Cubic Pb3SiO from first principles

This crystal was built from Ba3SiO (Pm-3m) by replacing Ba by Pb.

Structure relaxed by PBE in the program Quantum ESPRESSO. Relaxed separately: the machine-learned potential SevenNet-l3i5, r2SCAN (VASP) and PBEsol (VASP).

Computing times, on virtual CPUs of a shared server
Method | k-points | One run
PBE (Quantum ESPRESSO) | 7×7×7 | 2.2 min on 1 CPU
PBEsol (VASP) | 7×7×7 | not given
r2SCAN (VASP) | 7×7×7 | not given
HSE06 (VASP) | 4×4×4 | not given
SevenNet-l3i5 | n/a | under 1 s on 1 CPU
One run is the wall time to compute the 5-atom cell from scratch, at fixed geometry with those k-points, plus any analysis of its bands, orbitals and charges, which differs between methods.

A machine-learned potential finds that this structure, once disturbed, distorts and gains at least 111 meV per atom. The density of states is a broadened average over interpolated bands, and can be 20% or more from the value at the Fermi level itself.

Cubic, Pm-3m (No. 221), with a = 4.996 Å
O 1b (1/2, 1/2, 1/2)
Si 1a (0, 0, 0)
Pb 3c (0, 1/2, 1/2)

At 0 K, PBE finds it unstable, with imaginary vibration at the zone centre (down to 91i cm⁻¹).

Formation energy (eV/atom): PBE gives −0.030, SevenNet-l3i5 gives 0.027, r2SCAN gives −0.090, PBEsol gives −0.106
Volume per atom (Å³): PBE gives 24.95, SevenNet-l3i5 gives 25.99, r2SCAN gives 24.14, PBEsol gives 23.56
Bulk modulus (GPa): PBEsol gives 66
Density of states at E_F (states/eV per atom): PBE gives 0.24, r2SCAN gives 0.20, PBEsol gives 0.22
Highest phonon at Γ (cm⁻¹): PBE gives 105, SevenNet-l3i5 gives 74, PBEsol gives 167

It has no band gap in PBE, and the states at the Fermi level are mainly Pb p and Si p. With 9×9×9 k-points in place of 7×7×7, PBE gives a density of states at E_F of 0.27 states/eV per atom.